Relaxed structures: TlGaS2

Sheets with different numbers of (0001) layers were taken from layered TlGaS2, stacked as in the bulk. Each sheet stands free in vacuum, and its atoms and in-plane lattice relaxed.

TlGaS2 (P3m1), relaxed in PBE+D3(BJ) (VASP):
{"group": "P3m1", "cell": {"a": 3.767, "c": 15.662}, "sites": [["Ga", "1a", 0, 0, 0.4091], ["Ga", "1b", "1/3", "2/3", 0.91], ["S", "1b", "1/3", "2/3", 0.3464], ["S", "1b", "1/3", "2/3", 0.6653], ["S", "1c", "2/3", "1/3", 0.1664], ["S", "1c", "2/3", "1/3", 0.8474], ["Tl", "1a", 0, 0, 0.5772], ["Tl", "1b", "1/3", "2/3", 0.0782]]}

TlGaS2 (P3m1), relaxed in r2SCAN+D4 (VASP):
{"group": "P3m1", "cell": {"a": 3.75, "c": 15.965}, "sites": [["Ga", "1a", 0, 0, 0.4114], ["Ga", "1b", "1/3", "2/3", 0.9122], ["S", "1b", "1/3", "2/3", 0.3508], ["S", "1b", "1/3", "2/3", 0.661], ["S", "1c", "2/3", "1/3", 0.1618], ["S", "1c", "2/3", "1/3", 0.8517], ["Tl", "1a", 0, 0, 0.5751], ["Tl", "1b", "1/3", "2/3", 0.0759]]}

A sheet of TlGaS2 (P3m1), 1 layer, relaxed in PBE+D3(BJ) (VASP):
4
Lattice="3.7629 0 0 -1.8814 3.2587 0 0 0 17.9954" pbc="T T F"
S 0 2.172 6.474
Ga 1.881 1.086 7.492
Tl 1.881 1.086 10.125
S 0 2.172 11.496

A sheet of TlGaS2 (P3m1), 2 layers, relaxed in PBE+D3(BJ) (VASP):
8
Lattice="3.767 0 0 -1.8835 3.2623 0 0 0 25.8052" pbc="T T F"
S 0 2.175 6.44
Ga 1.883 1.087 7.452
Tl 1.883 1.087 10.087
S 0 2.175 11.452
S 1.883 1.087 14.335
Ga 0 0 15.341
Tl 0 0 17.973
S 1.883 1.087 19.341

A sheet of TlGaS2 (P3m1), 4 layers, relaxed in PBE+D3(BJ) (VASP):
16
Lattice="3.7672 0 0 -1.8836 3.2625 0 0 0 41.4603" pbc="T T F"
S 0 2.175 6.382
Ga 1.884 1.087 7.386
Tl 1.884 1.087 10.023
S 0 2.175 11.394
S 1.884 1.087 14.279
Ga 0 0 15.275
Tl 0 0 17.908
S 1.884 1.087 19.278
S 0 2.175 22.178
Ga 1.884 1.087 23.171
Tl 1.884 1.087 25.804
S 0 2.175 27.177
S 1.884 1.087 30.048
Ga 0 0 31.045
Tl 0 0 33.679
S 1.884 1.087 35.059

A sheet of TlGaS2 (P3m1), 4 layers, relaxed in r2SCAN+D4 (VASP):
16
Lattice="3.7529 0 0 -1.8764 3.2501 0 0 0 41.4603" pbc="T T F"
S 0 2.167 6.309
Ga 1.876 1.083 7.293
Tl 1.876 1.083 9.905
S 0 2.167 11.263
S 1.876 1.083 14.277
Ga 0 0 15.253
Tl 0 0 17.863
S 1.876 1.083 19.22
S 0 2.167 22.234
Ga 1.876 1.083 23.208
Tl 1.876 1.083 25.818
S 0 2.167 27.178
S 1.876 1.083 30.185
Ga 0 0 31.162
Tl 0 0 33.776
S 1.876 1.083 35.142
